Computed properties of LaTaN2O (Pbcm)

The starting structure is a calculated one from the Open Quantum Materials Database.

HSE06: hybrid DFT (our DFT code), gave the structure
r2SCAN: meta-GGA DFT (our DFT code), relaxed for itself
SevenNet-l3i5: machine-learned potential, relaxed for itself

Computing times, on virtual CPUs of a shared AMD EPYC server
Method | k-points | One run
HSE06 (our DFT code) | 4×4×3 | 1.8 min on 2 CPUs
r2SCAN (our DFT code) | 4×4×3 | 70 s on 1 CPU
r2SCAN (our DFT code, second run) | 4×4×3 | 38 s on 1 CPU
TM (VASP) | 4×4×3 | not given
HISS (our DFT code) | 2×2×2 | 71 s on 1 CPU
SevenNet-l3i5 | n/a | under 1 s on 1 CPU
One run is the wall time to compute the 20-atom cell from scratch, at fixed geometry with those k-points, plus any analysis of its bands, orbitals and charges, which differs between methods.

The crystal is orthorhombic (Pbcm). Its primitive cell in fractional coordinates:
a, b, c = 5.677, 5.649, 8.157 Å; α, β, γ = 90°, 90°, 90°
N 0.2206 0.25 0
N 0.7794 0.75 0
N 0.7794 0.75 0.5
N 0.2206 0.25 0.5
N 0.4479 0.5465 0.75
N 0.5521 0.4535 0.25
N 0.5521 0.0465 0.75
N 0.4479 0.9535 0.25
O 0.065 0.5724 0.25
O 0.935 0.4276 0.75
O 0.935 0.0724 0.25
O 0.065 0.9276 0.75
La 0.2428 0.75 0.5
La 0.7572 0.25 0.5
La 0.7572 0.25 0
La 0.2428 0.75 0
Ta 0.2624 0.246 0.25
Ta 0.7376 0.754 0.75
Ta 0.7376 0.746 0.25
Ta 0.2624 0.254 0.75

Band gap (eV): HSE06 gives 2.30, r2SCAN gives 1.68
Formation energy (eV/atom): HSE06 gives −2.089, r2SCAN gives −2.249, SevenNet-l3i5 gives −2.000
Volume per atom (Å³): HSE06 gives 13.08, r2SCAN gives 13.19, SevenNet-l3i5 gives 13.42
Harmonic-mean electron mass (m_e): r2SCAN gives 0.686

A sample of this composition has been made, with a cell that fits Imma (Porter et al., 2014).

At 0 K, PBEsol in our DFT code finds no imaginary vibration at the zone centre, though SevenNet-l3i5 finds it unstable, with imaginary vibration at the zone centre (down to 57i cm⁻¹).